Relaxed structures: BaSWO6

In BaSWO6, every Ba atom was replaced by Ca, Sr or Pb. Each began in the structure of BaSWO6, and the atoms and the lattice relaxed within its symmetry.

BaSWO6 (P3), relaxed in optB88-vdW (VASP):
{"group": "P3", "cell": {"a": 5.451, "c": 5.441}, "sites": [["Ba", "1b", "1/3", "2/3", 0.0331], ["O", "3d", 0.3018, 0.1706, 0.2345], ["O", "3d", 0.436, 0.0062, 0.6633], ["S", "1a", 0, 0, 0.3623], ["W", "1c", "2/3", "1/3", 0.5209]]}

BaSWO6 (P3), relaxed in rMS-RPBEl (VASP):
{"group": "P3", "cell": {"a": 5.553, "c": 5.667}, "sites": [["Ba", "1b", "1/3", "2/3", 0.0198], ["O", "3d", 0.2962, 0.158, 0.2426], ["O", "3d", 0.4779, 0.0084, 0.6598], ["S", "1a", 0, 0, 0.3616], ["W", "1c", "2/3", "1/3", 0.5214]]}

BaSWO6 (P3), relaxed in HSE06 (our DFT code):
{"group": "P3", "cell": {"a": 5.473, "c": 5.538}, "sites": [["Ba", "1b", "1/3", "2/3", 0.0235], ["O", "3d", 0.2969, 0.1586, 0.242], ["O", "3d", 0.4756, 0.0073, 0.659], ["S", "1a", 0, 0, 0.3623], ["W", "1c", "2/3", "1/3", 0.521]]}

CaSWO6 (P3), relaxed in optB88-vdW (VASP):
{"group": "P3", "cell": {"a": 5.292, "c": 4.985}, "sites": [["Ca", "1b", "1/3", "2/3", 0.0036], ["O", "3d", 0.303, 0.2218, 0.2211], ["O", "3d", 0.4101, 0.0048, 0.6858], ["S", "1a", 0, 0, 0.3585], ["W", "1c", "2/3", "1/3", 0.5269]]}

CaSWO6 (P3), relaxed in r2SCAN (VASP):
{"group": "P3", "cell": {"a": 5.295, "c": 5.017}, "sites": [["Ca", "1b", "1/3", "2/3", 0.004], ["O", "3d", 0.3011, 0.214, 0.2236], ["O", "3d", 0.4194, 0.0044, 0.6835], ["S", "1a", 0, 0, 0.3573], ["W", "1c", "2/3", "1/3", 0.5272]]}

CaSWO6 (P3), relaxed in rMS-RPBEl (VASP):
{"group": "P3", "cell": {"a": 5.364, "c": 5.244}, "sites": [["Ca", "1b", "1/3", "2/3", 0.9931], ["O", "3d", 0.2994, 0.2134, 0.2303], ["O", "3d", 0.4262, 0.0081, 0.68], ["S", "1a", 0, 0, 0.3579], ["W", "1c", "2/3", "1/3", 0.5279]]}

CaSWO6 (P3), relaxed in HSE06 (our DFT code):
{"group": "P3", "cell": {"a": 5.292, "c": 5.103}, "sites": [["Ca", "1b", "1/3", "2/3", 0.992], ["O", "3d", 0.3001, 0.213, 0.2292], ["O", "3d", 0.4252, 0.0073, 0.6811], ["S", "1a", 0, 0, 0.3586], ["W", "1c", "2/3", "1/3", 0.5283]]}

SrSWO6 (P3), relaxed in optB88-vdW (VASP):
{"group": "P3", "cell": {"a": 5.383, "c": 5.146}, "sites": [["O", "3d", 0.3036, 0.1883, 0.2234], ["O", "3d", 0.4267, 0.004, 0.6753], ["S", "1a", 0, 0, 0.3587], ["Sr", "1b", "1/3", "2/3", 0.0303], ["W", "1c", "2/3", "1/3", 0.5246]]}

SrSWO6 (P3), relaxed in r2SCAN (VASP):
{"group": "P3", "cell": {"a": 5.391, "c": 5.151}, "sites": [["O", "3d", 0.3009, 0.1798, 0.2253], ["O", "3d", 0.4431, 0.0029, 0.6739], ["S", "1a", 0, 0, 0.3571], ["Sr", "1b", "1/3", "2/3", 0.0306], ["W", "1c", "2/3", "1/3", 0.5245]]}

SrSWO6 (P3), relaxed in rMS-RPBEl (VASP):
{"group": "P3", "cell": {"a": 5.453, "c": 5.443}, "sites": [["O", "3d", 0.2994, 0.1847, 0.2351], ["O", "3d", 0.4434, 0.0086, 0.6705], ["S", "1a", 0, 0, 0.3592], ["Sr", "1b", "1/3", "2/3", 0.0086], ["W", "1c", "2/3", "1/3", 0.5253]]}

SrSWO6 (P3), relaxed in HSE06 (our DFT code):
{"group": "P3", "cell": {"a": 5.371, "c": 5.295}, "sites": [["O", "3d", 0.3004, 0.1851, 0.2334], ["O", "3d", 0.4411, 0.0073, 0.671], ["S", "1a", 0, 0, 0.3594], ["Sr", "1b", "1/3", "2/3", 0.0117], ["W", "1c", "2/3", "1/3", 0.5257]]}

PbSWO6 (P3), relaxed in optB88-vdW (VASP):
{"group": "P3", "cell": {"a": 5.409, "c": 5.156}, "sites": [["O", "3d", 0.3042, 0.1767, 0.2283], ["O", "3d", 0.437, 0.0041, 0.6773], ["Pb", "1b", "1/3", "2/3", 0.0103], ["S", "1a", 0, 0, 0.361], ["W", "1c", "2/3", "1/3", 0.522]]}

PbSWO6 (P3), relaxed in r2SCAN (VASP):
{"group": "P3", "cell": {"a": 5.441, "c": 5.166}, "sites": [["O", "3d", 0.3002, 0.1568, 0.2328], ["O", "3d", 0.4834, 0.0022, 0.6751], ["Pb", "1b", "1/3", "2/3", 0.0046], ["S", "1a", 0, 0, 0.3614], ["W", "1c", "2/3", "1/3", 0.52]]}

PbSWO6 (P3), relaxed in rMS-RPBEl (VASP):
{"group": "P3", "cell": {"a": 5.491, "c": 5.479}, "sites": [["O", "3d", 0.3, 0.1594, 0.2451], ["O", "3d", 0.4812, 0.0062, 0.6699], ["Pb", "1b", "1/3", "2/3", 0.9789], ["S", "1a", 0, 0, 0.3659], ["W", "1c", "2/3", "1/3", 0.5201]]}

PbSWO6 (P3), relaxed in HSE06 (our DFT code):
{"group": "P3", "cell": {"a": 5.423, "c": 5.368}, "sites": [["O", "3d", 0.3002, 0.1582, 0.2446], ["O", "3d", 0.4825, 0.0057, 0.6696], ["Pb", "1b", "1/3", "2/3", 0.981], ["S", "1a", 0, 0, 0.3661], ["W", "1c", "2/3", "1/3", 0.5199]]}

PbSWO6 (P3), held on the lattice of BaSWO6, relaxed in PBEsol (our DFT code):
{"group": "P3", "cell": {"a": 5.393, "c": 5.511}, "sites": [["O", "3d", 0.3047, 0.1756, 0.2485], ["O", "3d", 0.4475, 0.0064, 0.6683], ["Pb", "1b", "1/3", "2/3", 0.9707], ["S", "1a", 0, 0, 0.3695], ["W", "1c", "2/3", "1/3", 0.5192]]}

PbSWO6 (P3), held on the lattice of BaSWO6, relaxed in optB88-vdW (VASP):
{"group": "P3", "cell": {"a": 5.465, "c": 5.415}, "sites": [["O", "3d", 0.3026, 0.1742, 0.2404], ["O", "3d", 0.4497, 0.0062, 0.6718], ["Pb", "1b", "1/3", "2/3", 0.9878], ["S", "1a", 0, 0, 0.3646], ["W", "1c", "2/3", "1/3", 0.5209]]}

PbSWO6 (P3), held on the lattice of BaSWO6, relaxed in HSE06 (our DFT code):
{"group": "P3", "cell": {"a": 5.464, "c": 5.551}, "sites": [["O", "3d", 0.2989, 0.1558, 0.2543], ["O", "3d", 0.4894, 0.0082, 0.6654], ["Pb", "1b", "1/3", "2/3", 0.9619], ["S", "1a", 0, 0, 0.3705], ["W", "1c", "2/3", "1/3", 0.5185]]}
